Hexagonal ErCo6Si6 from first principles

The starting structure is that of TbMn6Ge6 (P6/mmm), with Tb replaced by Er, Mn replaced by Co, and Ge replaced by Si.

VASP relaxed the atoms and the lattice in PBE, with PBE PAW potentials (Si, Co, Er_3), a 520 eV cutoff, Gaussian smearing of 0.1 eV and 6×6×4 k-points along the computed cell's own vectors. The spins are collinear and spin–orbit coupling is left out, so no moment has an orbital part. An atom's moment is the part within a sphere round it, so the atoms' moments needn't add up to the cell's.

Computing times, on virtual CPUs of a shared server
Method | k-points | Work | Runs | Total CPU time
PBE (VASP) | 6×6×4 | 1 cell of 13 atoms, relaxed | 5 | 2.3 h
A total includes any relaxation, mostly from another method's geometry, and further runs for band edges, spin states, other properties or references, whose cells and meshes can differ.

The 4f electrons of Er are frozen in the core, as in Er³⁺, so no computed moment includes theirs. By Hund's rules the free ion has 9 μB, from spin and orbit together, and a crystal's field can lower that. The PBE formation energy is against the pure elements, each relaxed by the same method, and has no fitted corrections. In a test on known compounds, such values lay typically 0.05 eV per atom from measured enthalpies, and over 0.18 in one case of ten. It doesn't show whether the crystal is stable against other compounds.

The crystal is hexagonal (P6/mmm). Its 13-atom cell in POSCAR format:
ErCo6Si6
1.0
4.9315 0 0
-2.4657 4.2708 0
0 0 7.6
Si Co Er
6 6 1
Direct
0 0 0.6516
0.3333 0.6667 0
0.6667 0.3333 0
0.3333 0.6667 0.5
0.6667 0.3333 0.5
0 0 0.3484
0.5 0 0.2522
0.5 0.5 0.2522
0 0.5 0.2522
0.5 0 0.7478
0.5 0.5 0.7478
0 0.5 0.7478
0 0 0

Spin moments in μB, without the 4f electrons of Er, in the same order of atoms:
PBE: 0.00 0.00 0.00 0.00 0.00 0.00 0.00 0.00 0.00 0.00 0.00 0.00 0.00

Property | Method and value
Net spin moment of the 13-atom cell, without the 4f electrons of Er | PBE gives 0.00 μB
Formation energy | PBE gives −0.566 eV/atom
Volume | PBE gives 12.31 Å³ per atom

In PBE the state given has no atom with a moment of 0.1 μB or more, and no gap or one of under 0.1 eV. Its spins started with sizes of 2.5 μB on Co. The crystal was first relaxed from a start with parallel spins, and two other patterns of signs were then tried at that geometry. Both ended with much the same moments as the first. An order that wasn't tried may lie lower. The relaxation kept the symmetry of the atoms and their starting spins. Any distortions of under 0.02 Å were then averaged out.